Computed properties of MgZrGe2 (Amm2)

The starting structure is that of ScSi (Cmcm), with Si replaced by Ge and Sc replaced by equal parts of Mg and Zr in one ordered arrangement.

Quantum ESPRESSO relaxed the cell in PBEsol, with GBRV 1.5 ultrasoft PBEsol pseudopotentials, cutoffs of 45 Ry for the orbitals and 360 Ry for the density, and Gaussian smearing of 0.1 eV. A copy was also relaxed with the machine-learned potential PET-MAD-S 1.6.

Computing times, on virtual CPUs of a shared server
Method | k-points | One run
PBEsol (Quantum ESPRESSO) | 10×10×10 | 78 s on 4 CPUs
TPSS (VASP) | 10×10×10 | not given
PET-MAD-S 1.6 | n/a | under 1 s on 1 CPU
One run is the wall time to compute the 4-atom cell from scratch, at fixed geometry with those k-points, plus any analysis of its bands, orbitals and charges, which differs between methods.

A machine-learned potential finds that this structure, once disturbed, distorts and gains at least 46 meV per atom. The density of states is a broadened average over interpolated bands, and can be 20% or more from the value at the Fermi level itself. The Fermi velocity is from interpolated bands, which at times puts it 10 to 20% too low.

Formation energy (eV/atom): PBEsol gives −0.443, PET-MAD-S 1.6 gives −0.466
Volume per atom (Å³): PBEsol gives 18.64, PET-MAD-S 1.6 gives 19.08
Bulk modulus (GPa): PET-MAD-S 1.6 gives 93
Density of states at E_F (states/eV per atom): PBEsol gives 0.43
Mean Fermi velocity (10⁵ m/s): PBEsol gives 5.3

It has no band gap in PBEsol, and the states at the Fermi level are mainly Zr d and Ge p.

At 0 K, PET-MAD-S 1.6 finds no imaginary vibration in a supercell of 64 atoms.

data_MgZrGe2
_symmetry_space_group_name_H-M 'Amm2'
_symmetry_Int_Tables_number 38
_cell_length_a 3.806
_cell_length_b 3.921
_cell_length_c 9.992
_cell_angle_alpha 90
_cell_angle_beta 90
_cell_angle_gamma 90
loop_
_atom_site_label
_atom_site_fract_x
_atom_site_fract_y
_atom_site_fract_z
Mg1 0.5 0 0.1385
Ge1 0 0 0.5897
Ge2 0.5 0 0.4025
Zr1 0 0 0.8693